Relaxed structures: In2GaAlAs3P

Biaxial strain was applied to In2GaAlAs3P in the (001) plane. Positive strain is tensile. Indices refer to the conventional cell of the ordered crystal (Cm). The atoms and the rest of the lattice relaxed, so that the only stress is the imposed one.

In2GaAlAs3P (Cm), -1.2% biaxial strain in the (001) plane, relaxed in PBEsol:
{"group": "Cm", "cell": {"a": 13.475, "b": 4.068, "c": 7.182, "beta": 99.26}, "sites": [["Al", "2a", 0.1873, 0.5, 0.5583], ["As", "2a", 0.0036, 0.5, 0.4859], ["As", "2a", 0.2413, 0, 0.736], ["As", "2a", 0.2584, 0.5, 0.2671], ["Ga", "2a", 0.4414, 0.5, 0.3095], ["In", "2a", 0.1852, 0, 0.0673], ["In", "2a", 0.4375, 0, 0.8131], ["P", "2a", 0.4953, 0.5, 0.0127]]}

In2GaAlAs3P (Cm), +1.2% biaxial strain in the (001) plane, relaxed in PBEsol:
{"group": "Cm", "cell": {"a": 13.802, "b": 4.167, "c": 7.063, "beta": 100.55}, "sites": [["Al", "2a", 0.3132, 0, 0.4417], ["As", "2a", 0.2409, 0, 0.7338], ["As", "2a", 0.2582, 0.5, 0.2656], ["As", "2a", 0.4958, 0, 0.5139], ["Ga", "2a", 0.0589, 0, 0.6896], ["In", "2a", 0.0635, 0.5, 0.1856], ["In", "2a", 0.3156, 0.5, 0.9317], ["P", "2a", 0.004, 0, 0.9881]]}

In2GaAlAs3P (Cm), +2.4% biaxial strain in the (001) plane, relaxed in PBEsol:
{"group": "Cm", "cell": {"a": 13.966, "b": 4.216, "c": 7.007, "beta": 101.24}, "sites": [["Al", "2a", 0.3134, 0, 0.4417], ["As", "2a", 0.2406, 0, 0.7341], ["As", "2a", 0.258, 0.5, 0.2664], ["As", "2a", 0.4955, 0, 0.5138], ["Ga", "2a", 0.0589, 0, 0.6892], ["In", "2a", 0.0639, 0.5, 0.1851], ["In", "2a", 0.3159, 0.5, 0.9311], ["P", "2a", 0.0037, 0, 0.9886]]}

In2GaAlAs3P (Cm), +2.4% biaxial strain in the (001) plane, other dimensions held, relaxed in PBEsol:
{"group": "Cm", "cell": {"a": 13.965, "b": 4.216, "c": 7.127, "beta": 100.12}, "sites": [["Al", "2a", 0.3133, 0, 0.4417], ["As", "2a", 0.2412, 0, 0.7347], ["As", "2a", 0.2579, 0.5, 0.266], ["As", "2a", 0.4958, 0, 0.5138], ["Ga", "2a", 0.059, 0, 0.6895], ["In", "2a", 0.0635, 0.5, 0.1845], ["In", "2a", 0.3155, 0.5, 0.9316], ["P", "2a", 0.0037, 0, 0.9882]]}
